Relaxed structures: Ga4Al2N3AsP2

Biaxial strain was applied to Ga4Al2N3AsP2 in the (0001) plane. Positive strain is tensile. Indices refer to the conventional cell of the ordered crystal (R3). The atoms and the rest of the lattice relaxed, so that the only stress is the imposed one.

Ga4Al2N3AsP2 (R3), +0.8% biaxial strain in the (0001) plane, relaxed in r2SCAN (VASP):
{"group": "R3", "cell": {"a": 6.121, "c": 17.541}, "sites": [["Al", "3a", 0, 0, 0.3176], ["Al", "3a", 0, 0, 0.6544], ["As", "3a", 0, 0, 0.1245], ["Ga", "3a", 0, 0, 0.9879], ["Ga", "9b", 0.0043, 0.3463, 0.1805], ["N", "9b", 0.0153, 0.3367, 0.2928], ["P", "3a", 0, 0, 0.4539], ["P", "3a", 0, 0, 0.7917]]}

Ga4Al2N3AsP2 (R3), +0.8% biaxial strain in the (0001) plane, relaxed in PBEsol (VASP):
{"group": "R3", "cell": {"a": 6.105, "c": 17.555}, "sites": [["Al", "3a", 0, 0, 0.3461], ["Al", "3a", 0, 0, 0.6833], ["As", "3a", 0, 0, 0.8756], ["Ga", "3a", 0, 0, 0.0127], ["Ga", "9b", 0.0136, 0.3375, 0.1521], ["N", "9b", 0.0036, 0.3473, 0.0403], ["P", "3a", 0, 0, 0.2087], ["P", "3a", 0, 0, 0.5465]]}

Ga4Al2N3AsP2 (R3), +1.6% biaxial strain in the (0001) plane, relaxed in r2SCAN (VASP):
{"group": "R3", "cell": {"a": 6.169, "c": 17.477}, "sites": [["Al", "3a", 0, 0, 0.3458], ["Al", "3a", 0, 0, 0.6824], ["As", "3a", 0, 0, 0.8752], ["Ga", "3a", 0, 0, 0.0123], ["Ga", "9b", 0.0127, 0.3376, 0.1532], ["N", "9b", 0.0034, 0.3494, 0.0404], ["P", "3a", 0, 0, 0.2079], ["P", "3a", 0, 0, 0.5457]]}

Ga4Al2N3AsP2 (R3), +1.6% biaxial strain in the (0001) plane, relaxed in PBEsol (VASP):
{"group": "R3", "cell": {"a": 6.153, "c": 17.49}, "sites": [["Al", "3a", 0, 0, 0.3165], ["Al", "3a", 0, 0, 0.6537], ["As", "3a", 0, 0, 0.1248], ["Ga", "3a", 0, 0, 0.9871], ["Ga", "9b", 0.0042, 0.3469, 0.1809], ["N", "9b", 0.0147, 0.337, 0.2931], ["P", "3a", 0, 0, 0.4539], ["P", "3a", 0, 0, 0.7917]]}

Ga4Al2N3AsP2 (R3), +2.4% biaxial strain in the (0001) plane, relaxed in r2SCAN (VASP):
{"group": "R3", "cell": {"a": 6.218, "c": 17.416}, "sites": [["Al", "3a", 0, 0, 0.3175], ["Al", "3a", 0, 0, 0.6541], ["As", "3a", 0, 0, 0.1252], ["Ga", "3a", 0, 0, 0.9875], ["Ga", "9b", 0.0043, 0.346, 0.1799], ["N", "9b", 0.0169, 0.3369, 0.293], ["P", "3a", 0, 0, 0.4547], ["P", "3a", 0, 0, 0.7926]]}

Ga4Al2N3AsP2 (R3), +2.4% biaxial strain in the (0001) plane, relaxed in PBEsol (VASP):
{"group": "R3", "cell": {"a": 6.202, "c": 17.424}, "sites": [["Al", "3a", 0, 0, 0.3164], ["Al", "3a", 0, 0, 0.6536], ["As", "3a", 0, 0, 0.1252], ["Ga", "3a", 0, 0, 0.987], ["Ga", "9b", 0.0043, 0.3468, 0.1806], ["N", "9b", 0.0156, 0.3371, 0.2932], ["P", "3a", 0, 0, 0.4542], ["P", "3a", 0, 0, 0.7922]]}

Ga4Al2N3AsP2 (R3), +2.4% biaxial strain in the (0001) plane, other dimensions held, relaxed in r2SCAN (VASP):
{"group": "R3", "cell": {"a": 6.218, "c": 17.607}, "sites": [["Al", "3a", 0, 0, 0.3177], ["Al", "3a", 0, 0, 0.6542], ["As", "3a", 0, 0, 0.1251], ["Ga", "3a", 0, 0, 0.988], ["Ga", "9b", 0.0042, 0.346, 0.1801], ["N", "9b", 0.0171, 0.3368, 0.2925], ["P", "3a", 0, 0, 0.4547], ["P", "3a", 0, 0, 0.7925]]}

Ga4Al2N3AsP2 (R3), +2.4% biaxial strain in the (0001) plane, other dimensions held, relaxed in PBEsol (VASP):
{"group": "R3", "cell": {"a": 6.202, "c": 17.621}, "sites": [["Al", "3a", 0, 0, 0.3167], ["Al", "3a", 0, 0, 0.6537], ["As", "3a", 0, 0, 0.125], ["Ga", "3a", 0, 0, 0.9874], ["Ga", "9b", 0.0042, 0.3467, 0.1809], ["N", "9b", 0.0157, 0.337, 0.2927], ["P", "3a", 0, 0, 0.4543], ["P", "3a", 0, 0, 0.7921]]}
